Sc3FeIn (Pm-3m)

This crystal was modelled from La3FeIn (Pm-3m) by replacing La by Sc.

PBEsol: plane-wave DFT (VASP), gave the structure
HSE06: hybrid DFT (our DFT code), at the PBEsol geometry
PET-OMat-S: machine-learned potential, relaxed for itself
r2SCAN: meta-GGA DFT (our DFT code), relaxed for itself

Computing times, on virtual CPUs of a shared Intel Xeon server
Method | k-points | One run
PBEsol (VASP) | 7×7×7 | not given
r2SCAN-L (VASP) | 7×7×7 | not given
r2SCAN (our DFT code) | 7×7×7 | 16 s on 1 CPU
HSE06 (our DFT code) | 6×6×6 | 4 min on 2 CPUs
PET-OMat-S | n/a | under 1 s on 1 CPU
One run is the wall time to compute the 5-atom cell from scratch, at fixed geometry with those k-points, plus any analysis of its bands, orbitals and charges, which differs between methods.

A machine-learned potential finds that this structure, once disturbed, distorts and gains at least 82 meV per atom. The properties listed below are for a state with no moment on Fe. HSE06 tends to make a metal's bands too wide and its moments too large, so a GGA is often nearer to measurement. The density of states is a broadened average over interpolated bands, and can be 20% or more from the value at the Fermi level itself.

The crystal is cubic (Pm-3m). Its primitive cell in POSCAR format:
Sc3FeIn
1.0
4.7551 0 0
0 4.7551 0
0 0 4.7551
Fe In Sc
1 1 3
Direct
0.5 0.5 0.5
0 0 0
0 0.5 0.5
0.5 0 0.5
0.5 0.5 0

Property | PBEsol | HSE06 | PET-OMat-S | r2SCAN
Formation energy (eV/atom) | −0.103 | n/a | −0.073 | −0.009
Volume per atom (Å³) | 21.50 | n/a | 22.43 | 22.13
Bulk modulus (GPa) | n/a | n/a | 64 | 70
Density of states at E_F (states/eV per atom) | 0.86 | 0.62 | n/a | 0.81
Shear modulus (GPa) | n/a | n/a | 23 | 26
Debye temperature from elasticity (K) | n/a | n/a | 269 | 284
Highest phonon at Γ (cm⁻¹) | n/a | n/a | 244 | 249

It has no band gap in PBEsol. It has none in HSE06 either.

At 0 K, r2SCAN finds no imaginary vibration at the zone centre, though PET-OMat-S finds it unstable, with imaginary vibration in a supercell of 40 atoms (down to 31i cm⁻¹).